Relaxed structures: W3MoSi8

In W3MoSi8, one Si atom in 16 (next to 1 Mo, 5 Si and 4 W) was replaced by Al or As. All runs used one cell of 24 atoms, in which the atoms and the lattice relaxed.

W3MoSi8 (Cmmm), relaxed in r2SCAN (VASP):
{"group": "Cmmm", "cell": {"a": 6.426, "b": 15.613, "c": 3.211}, "sites": [["Mo", "2a", 0, 0, 0], ["Si", "4i", 0, 0.1674, 0], ["Si", "4i", 0, 0.3327, 0], ["Si", "8q", 0.2498, 0.0824, 0.5], ["W", "2b", 0, 0.5, 0], ["W", "4f", 0.25, 0.25, 0.5]]}

W3MoSi8 (Cmmm), relaxed in PBEsol (VASP):
{"group": "Cmmm", "cell": {"a": 6.406, "b": 15.639, "c": 3.2}, "sites": [["Mo", "2a", 0, 0, 0], ["Si", "4i", 0, 0.1671, 0], ["Si", "4i", 0, 0.3329, 0], ["Si", "8q", 0.2495, 0.0825, 0.5], ["W", "2b", 0, 0.5, 0], ["W", "4f", 0.25, 0.25, 0.5]]}

Al substituting for Si (next to 1 Mo, 5 Si and 4 W) in W3MoSi8 (Cmmm), 1 in 16, relaxed in r2SCAN (VASP):
24
Lattice="0 0 -6.4233 -6.4204 0 0 -3.2102 7.8581 0" pbc="T T T"
Si -4.824 1.297 -4.821
Si -1.596 1.297 -4.821
W -4.796 3.95 -4.797
W -1.624 3.95 -4.797
Si -8.028 6.557 -4.819
Si -4.813 6.557 -4.819
W -3.21 0.007 -3.212
Mo 0 0.001 -3.212
Si -6.42 2.638 -3.212
Si -3.21 2.623 -3.212
Si -6.42 5.238 -3.212
Si -3.21 5.233 -3.212
Si -4.824 1.297 -1.602
Si -1.596 1.297 -1.602
W -4.796 3.95 -1.626
W -1.624 3.95 -1.626
Si -8.028 6.557 -1.604
Si -4.813 6.557 -1.604
Al -6.42 2.604 0
Si -3.21 2.633 0
Si -6.42 5.199 0
Si -3.21 5.232 0
W -6.42 7.846 0
Mo -3.21 7.828 0

Al substituting for Si (next to 1 Mo, 5 Si and 4 W) in W3MoSi8 (Cmmm), 1 in 16, relaxed in PBEsol (VASP):
24
Lattice="0 0 -6.4055 -6.4015 0 0 -3.2008 7.8678 0" pbc="T T T"
Si -4.81 1.299 -4.807
Si -1.592 1.299 -4.807
W -4.782 3.955 -4.784
W -1.62 3.955 -4.784
Si -8.006 6.564 -4.806
Si -4.797 6.564 -4.806
W -3.201 0.006 -3.203
Mo 0 0.001 -3.203
Si -6.402 2.638 -3.203
Si -3.201 2.625 -3.203
Si -6.402 5.246 -3.203
Si -3.201 5.245 -3.203
Si -4.81 1.299 -1.599
Si -1.592 1.299 -1.599
W -4.782 3.955 -1.622
W -1.62 3.955 -1.622
Si -8.006 6.564 -1.6
Si -4.797 6.564 -1.6
Al -6.402 2.605 0
Si -3.201 2.635 0
Si -6.402 5.207 0
Si -3.201 5.241 0
Mo -3.201 7.838 0
W -6.402 7.856 0

As substituting for Si (next to 1 Mo, 5 Si and 4 W) in W3MoSi8 (Cmmm), 1 in 16, relaxed in r2SCAN (VASP):
24
Lattice="0 0 -6.449 -6.4411 0 0 -3.2206 7.8326 0" pbc="T T T"
Si -4.798 1.27 -4.8
Si -1.644 1.27 -4.8
W -4.828 3.92 -4.833
W -1.613 3.92 -4.833
Si -8.064 6.538 -4.839
Si -4.819 6.538 -4.839
Mo -6.441 0.004 -3.224
Si -6.441 2.623 -3.224
Si -3.221 2.635 -3.224
Si -6.441 5.213 -3.224
Si -3.221 5.224 -3.224
W -6.441 7.82 -3.224
Si -4.798 1.27 -1.649
Si -1.644 1.27 -1.649
W -4.828 3.92 -1.616
W -1.613 3.92 -1.616
Si -8.064 6.538 -1.61
Si -4.819 6.538 -1.61
W -3.221 0.009 0
As -6.441 2.618 0
Si -3.221 2.625 0
Si -3.221 5.215 0
Si -6.441 5.268 0
Mo -3.221 7.824 0

As substituting for Si (next to 1 Mo, 5 Si and 4 W) in W3MoSi8 (Cmmm), 1 in 16, relaxed in PBEsol (VASP):
24
Lattice="0 0 -6.4282 -6.4198 0 0 -3.2099 7.8439 0" pbc="T T T"
Si -4.785 1.274 -4.787
Si -1.634 1.274 -4.787
W -4.812 3.926 -4.818
W -1.608 3.926 -4.818
Si -8.037 6.547 -4.823
Si -4.802 6.547 -4.823
Mo -6.42 0.003 -3.214
Si -6.42 2.623 -3.214
Si -3.21 2.636 -3.214
Si -6.42 5.223 -3.214
Si -3.21 5.234 -3.214
W -6.42 7.832 -3.214
Si -4.785 1.274 -1.641
Si -1.634 1.274 -1.641
W -4.812 3.926 -1.611
W -1.608 3.926 -1.611
Si -8.037 6.547 -1.605
Si -4.802 6.547 -1.605
W -3.21 0.008 0
As -6.42 2.618 0
Si -3.21 2.626 0
Si -3.21 5.226 0
Si -6.42 5.273 0
Mo -3.21 7.837 0
